Relaxed structures: Ta2W2Mo

In Ta2W2Mo, one Mo atom in 7 was replaced by Ti or Ag. All runs used one cell of 35 atoms, in which the atoms and the lattice relaxed.

Ta2W2Mo (R3m), relaxed in PBEsol (VASP):
{"group": "R3m", "cell": {"a": 4.518, "c": 13.795}, "sites": [["Mo", "3a", 0, 0, 0.6005], ["Ta", "3a", 0, 0, 0.4024], ["Ta", "3a", 0, 0, 0.998], ["W", "3a", 0, 0, 0.2001], ["W", "3a", 0, 0, 0.799]]}

Ta2W2Mo (R3m), relaxed in r2SCAN (VASP):
{"group": "R3m", "cell": {"a": 4.535, "c": 13.866}, "sites": [["Mo", "3a", 0, 0, 0.6006], ["Ta", "3a", 0, 0, 0.4027], ["Ta", "3a", 0, 0, 0.9978], ["W", "3a", 0, 0, 0.1999], ["W", "3a", 0, 0, 0.799]]}

Ti substituting for Mo in Ta2W2Mo (R3m), 1 in 7, relaxed in PBEsol (VASP):
{"group": "R3", "cell": {"a": 11.96, "c": 13.792}, "sites": [["Mo", "9b", 0.0476, 0.8094, 0.267], ["Mo", "9b", 0.1427, 0.4281, 0.6007], ["Ta", "3a", 0, 0, 0.4015], ["Ta", "3a", 0, 0, 0.9978], ["Ta", "9b", 0.0474, 0.8075, 0.665], ["Ta", "9b", 0.0479, 0.8097, 0.0689], ["Ta", "9b", 0.1428, 0.4286, 0.998], ["Ta", "9b", 0.1442, 0.4304, 0.4017], ["Ti", "3a", 0, 0, 0.6014], ["W", "3a", 0, 0, 0.2003], ["W", "3a", 0, 0, 0.8008], ["W", "9b", 0.0472, 0.8107, 0.4662], ["W", "9b", 0.0479, 0.8096, 0.8666], ["W", "9b", 0.1411, 0.4273, 0.1995], ["W", "9b", 0.1428, 0.4285, 0.799]]}

Ag substituting for Mo in Ta2W2Mo (R3m), 1 in 7, relaxed in PBEsol (VASP):
{"group": "R3", "cell": {"a": 11.97, "c": 13.808}, "sites": [["Ag", "3a", 0, 0, 0.6023], ["Mo", "9b", 0.0479, 0.8101, 0.2675], ["Mo", "9b", 0.1432, 0.4282, 0.6003], ["Ta", "3a", 0, 0, 0.4021], ["Ta", "3a", 0, 0, 0.9991], ["Ta", "9b", 0.0468, 0.8075, 0.6645], ["Ta", "9b", 0.0494, 0.8108, 0.0694], ["Ta", "9b", 0.1425, 0.429, 0.9981], ["Ta", "9b", 0.1437, 0.4301, 0.4019], ["W", "3a", 0, 0, 0.1995], ["W", "3a", 0, 0, 0.8031], ["W", "9b", 0.0472, 0.8091, 0.8669], ["W", "9b", 0.0473, 0.8092, 0.4657], ["W", "9b", 0.1391, 0.4254, 0.1987], ["W", "9b", 0.1439, 0.4276, 0.7984]]}

Ag substituting for Mo in Ta2W2Mo (R3m), 1 in 7, relaxed in r2SCAN (VASP):
{"group": "R3", "cell": {"a": 12.023, "c": 13.865}, "sites": [["Ag", "3a", 0, 0, 0.3979], ["Mo", "9b", 0.0485, 0.2386, 0.0661], ["Mo", "9b", 0.1435, 0.7146, 0.399], ["Ta", "3a", 0, 0, 0.0011], ["Ta", "3a", 0, 0, 0.5976], ["Ta", "9b", 0.0467, 0.2376, 0.6687], ["Ta", "9b", 0.0469, 0.2364, 0.2646], ["Ta", "9b", 0.1408, 0.7132, 0.0024], ["Ta", "9b", 0.1441, 0.7161, 0.5969], ["W", "3a", 0, 0, 0.1967], ["W", "3a", 0, 0, 0.8008], ["W", "9b", 0.0468, 0.2415, 0.4684], ["W", "9b", 0.0498, 0.2392, 0.8683], ["W", "9b", 0.1425, 0.7138, 0.8], ["W", "9b", 0.1427, 0.7139, 0.2009]]}
